Computed properties of Pt2Ni3Cu (P2/m)

The starting structure is that of NiPt (P4/mmm), with 1/3 of the Pt replaced by Cu in one ordered arrangement.

How was it computed?
The geometry is from LDA (VASP, 500 eV cutoff) under symmetry constraints. Values from the machine-learned potential PET-OMat-S follow a separate relaxation.

Computing times, on virtual CPUs of a shared server
Method | k-points | One run
LDA (VASP) | 9×14×6 | 2.3 min on 2 CPUs
PET-OMat-S | n/a | under 1 s on 1 CPU
One run is the wall time to compute the 6-atom cell from scratch, at fixed geometry with those k-points, plus any analysis of its bands, orbitals and charges, which differs between methods.

The density of states is a broadened average over interpolated bands, and can be 20% or more from the value at the Fermi level itself. The properties listed below are for a state with no moment on Ni.

Where are the atoms?
The crystal is monoclinic (P2/m). Its primitive cell in POSCAR format:
Pt2Ni3Cu
1.0
4.3606 0 0.0357
0 2.6214 0
-0.3558 0 6.2453
Ni Cu Pt
3 1 2
Direct
0.5 0.5 0
0.8272 0.5 0.6742
0.1728 0.5 0.3258
0 0 0
0.3242 0 0.6733
0.6758 0 0.3267

What is known of its stability?
At 0 K, PET-OMat-S finds no imaginary vibration in a supercell of 48 atoms.

What does the calculation predict?
Property | LDA | PET-OMat-S
Formation energy (eV/atom) | −0.058 | −0.074
Volume per atom (Å³) | 11.90 | 12.70
Bulk modulus (GPa) | n/a | 199
Density of states at E_F (states/eV per atom) | 1.56 | n/a

It has no band gap in LDA, and the states at the Fermi level are mainly Ni d and Pt d.